Relaxed structures: LuRe2

Films of LuRe2 with (10-10) faces were cut to different thicknesses. Each has the bulk's composition, and bare surfaces. The in-plane lattice was held at the bulk's, and all atoms relaxed.

LuRe2 (P63/mmc), relaxed in r2SCAN:
{"group": "P6_3/mmc", "cell": {"a": 5.34, "c": 8.702}, "sites": [["Lu", "4f", "1/3", "2/3", 0.0622], ["Re", "2a", 0, 0, 0], ["Re", "6h", 0.1713, 0.3425, 0.75]]}

LuRe2 (P63/mmc), relaxed in PBEsol:
{"group": "P6_3/mmc", "cell": {"a": 5.312, "c": 8.649}, "sites": [["Lu", "4f", "1/3", "2/3", 0.0623], ["Re", "2a", 0, 0, 0], ["Re", "6h", 0.1711, 0.3422, 0.75]]}

The (10-10) surface of LuRe2 (P63/mmc), 4.6 Å film, relaxed in r2SCAN:
12
Lattice="5.3404 0 0 0 8.7021 0 0 0 16.1488" pbc="T T F"
Lu 0 0.468 6.476
Lu 0 3.883 6.476
Re 2.67 2.176 6.78
Re 1.16 6.527 7.449
Re 4.18 6.527 7.449
Re 2.67 0 8.074
Re 2.67 4.351 8.074
Re 1.16 2.176 8.7
Re 4.18 2.176 8.7
Re 2.67 6.527 9.369
Lu 0 4.819 9.673
Lu 0 8.234 9.673

The (10-10) surface of LuRe2 (P63/mmc), 4.6 Å film, relaxed in PBEsol:
12
Lattice="5.3116 0 0 0 8.6486 0 0 0 16.1488" pbc="T T F"
Lu 0 0.475 6.493
Lu 0 3.849 6.493
Re 2.656 2.162 6.769
Re 1.162 6.486 7.429
Re 4.15 6.486 7.429
Re 2.656 0 8.074
Re 2.656 4.324 8.074
Re 1.162 2.162 8.72
Re 4.15 2.162 8.72
Re 2.656 6.486 9.38
Lu 0 4.799 9.655
Lu 0 8.174 9.655

The (10-10) surface of LuRe2 (P63/mmc), 9.2 Å film, relaxed in r2SCAN:
24
Lattice="5.3404 0 0 0 8.7021 0 0 0 20.749" pbc="T T F"
Lu 0 0.445 6.489
Lu 0 3.906 6.489
Re 2.67 2.176 6.765
Re 1.275 6.527 7.365
Re 4.066 6.527 7.365
Re 2.67 4.445 7.948
Re 2.67 8.608 7.948
Re 1.268 2.176 8.822
Re 4.072 2.176 8.822
Lu 0 4.911 9.63
Lu 0 8.143 9.63
Re 2.67 6.527 9.735
Re 0 2.176 11.014
Lu 2.67 0.559 11.119
Lu 2.67 3.792 11.119
Re 1.402 6.527 11.927
Re 3.938 6.527 11.927
Re 0 0.094 12.801
Re 0 4.257 12.801
Re 1.396 2.176 13.384
Re 3.945 2.176 13.384
Re 0 6.527 13.984
Lu 2.67 4.797 14.26
Lu 2.67 8.257 14.26

The (10-10) surface of LuRe2 (P63/mmc), 9.2 Å film, relaxed in PBEsol:
24
Lattice="5.3116 0 0 0 8.6486 0 0 0 20.749" pbc="T T F"
Lu 0 0.449 6.521
Lu 0 3.875 6.521
Re 2.656 2.162 6.773
Re 1.264 6.486 7.381
Re 4.047 6.486 7.381
Re 2.656 4.405 7.97
Re 2.656 8.568 7.97
Re 1.263 2.162 8.837
Re 4.049 2.162 8.837
Lu 0 4.879 9.634
Lu 0 8.094 9.634
Re 2.656 6.486 9.721
Re 0 2.162 11.028
Lu 2.656 0.555 11.115
Lu 2.656 3.77 11.115
Re 1.393 6.486 11.912
Re 3.919 6.486 11.912
Re 0 0.081 12.779
Re 0 4.243 12.779
Re 1.391 2.162 13.368
Re 3.92 2.162 13.368
Re 0 6.486 13.976
Lu 2.656 4.774 14.228
Lu 2.656 8.199 14.228

The (10-10) surface of LuRe2 (P63/mmc), 13.8 Å film, relaxed in r2SCAN:
36
Lattice="5.3404 0 0 0 8.7021 0 0 0 25.3492" pbc="T T F"
Lu 0 0.453 6.473
Lu 0 3.898 6.473
Re 2.67 2.176 6.761
Re 1.269 6.527 7.335
Re 4.071 6.527 7.335
Re 2.67 4.443 7.953
Re 2.67 8.611 7.953
Re 1.259 2.176 8.817
Re 4.082 2.176 8.817
Lu 0 4.901 9.591
Lu 0 8.152 9.591
Re 2.67 6.527 9.71
Lu 2.67 0.547 11.107
Re 0 2.176 11.076
Lu 2.67 3.804 11.107
Re 1.367 6.527 11.904
Re 3.973 6.527 11.904
Re 0 0 12.675
Re 0 4.351 12.675
Re 1.367 2.176 13.445
Re 3.973 2.176 13.445
Lu 2.67 4.898 14.242
Lu 2.67 8.155 14.242
Re 0 6.527 14.273
Re 2.67 2.176 15.639
Lu 0 0.55 15.758
Lu 0 3.801 15.758
Re 1.259 6.527 16.533
Re 4.082 6.527 16.533
Re 2.67 0.092 17.397
Re 2.67 4.259 17.397
Re 1.269 2.176 18.014
Re 4.071 2.176 18.014
Re 2.67 6.527 18.588
Lu 0 4.804 18.876
Lu 0 8.249 18.876

The (10-10) surface of LuRe2 (P63/mmc), 13.8 Å film, relaxed in PBEsol:
36
Lattice="5.3116 0 0 0 8.6486 0 0 0 25.3492" pbc="T T F"
Lu 0 0.456 6.519
Lu 0 3.868 6.519
Re 2.656 2.162 6.775
Re 1.259 6.486 7.369
Re 4.052 6.486 7.369
Re 2.656 4.4 7.984
Re 2.656 8.573 7.984
Re 1.257 2.162 8.845
Re 4.055 2.162 8.845
Lu 0 4.87 9.611
Lu 0 8.103 9.611
Re 2.656 6.486 9.713
Lu 2.656 0.541 11.116
Re 0 2.162 11.089
Lu 2.656 3.784 11.116
Re 1.362 6.486 11.91
Re 3.95 6.486 11.91
Re 0 0 12.675
Re 0 4.324 12.675
Re 1.362 2.162 13.44
Re 3.95 2.162 13.44
Lu 2.656 4.865 14.233
Lu 2.656 8.108 14.233
Re 0 6.486 14.26
Re 2.656 2.162 15.637
Lu 0 0.546 15.738
Lu 0 3.779 15.738
Re 1.257 6.486 16.504
Re 4.055 6.486 16.504
Re 2.656 0.075 17.365
Re 2.656 4.249 17.365
Re 1.259 2.162 17.98
Re 4.052 2.162 17.98
Re 2.656 6.486 18.574
Lu 0 4.78 18.831
Lu 0 8.193 18.831
